LiAuCl2 (R-3m)

LiAuCl2 was derived from LiAgCl2 (R-3m; itself made from LiCl by substitution) by replacing Ag by Au.

How was it computed?
Our DFT code relaxed the cell in r2SCAN, with our DFT code's soft PAW datasets, plane waves to 500 eV, Gaussian smearing of 0.02 eV. That geometry also served for the hybrid HSE06+D4 (our DFT code). A copy was also relaxed with PBE (VASP).

Computing times, on virtual CPUs of a shared Intel Xeon (Granite Rapids) server
Method | k-points | One run
r2SCAN (our DFT code) | 10×10×10 | 74 s on 1 CPU
r2SCAN (VASP) | 10×10×10 | not given
PBE (VASP) | 10×10×10 | not given
r2SCAN+D3(BJ) (VASP) | 10×10×10 | not given
HSE06+D4 (our DFT code) | 5×5×5 | 79 s on 1 CPU
One run is the wall time to compute the 4-atom cell from scratch, at fixed geometry with those k-points, plus any analysis of its bands, orbitals and charges, which differs between methods.

A machine-learned potential finds that this structure, once disturbed, distorts and gains at least 264 meV per atom. The HSE06+D4 k-mesh misses a band edge, which was reached by a step of 0.08 eV along the r2SCAN bands.

Where are the atoms?
The crystal is trigonal (R-3m). Its primitive cell in extended XYZ format, in Å:
4
Lattice="0 3.2384 1.8697 0 0 -3.7394 -6.3991 -1.0795 1.8697" pbc="T T T"
Li -3.2 1.079 1.87
Cl -4.626 0 0
Cl -1.773 2.159 0
Au 0 0 0

Li has 6 Cl at 2.59 Å; Au has 6 Cl at 2.79 Å.

What is known of its stability?
At 0 K, PBE finds it unstable, with imaginary vibration at the zone centre (down to 91i cm⁻¹).

What does the calculation predict?
Property | r2SCAN | HSE06+D4 | PBE
Band gap (eV) | 1.29 | 2.26 | 0.87
Formation energy (eV/atom) | −0.940 | n/a | −0.769
Volume per atom (Å³) | 19.37 | n/a | 20.00
Harmonic-mean electron mass (m_e) | 0.382 | n/a | 0.357
Harmonic-mean hole mass (m_e) | 0.97 | n/a | 1.03
Mean electronic permittivity | n/a | n/a | 4.59

In r2SCAN the gap is indirect; the valence edge is mainly Au d and Cl p; the conduction edge is mainly Au s and Cl s.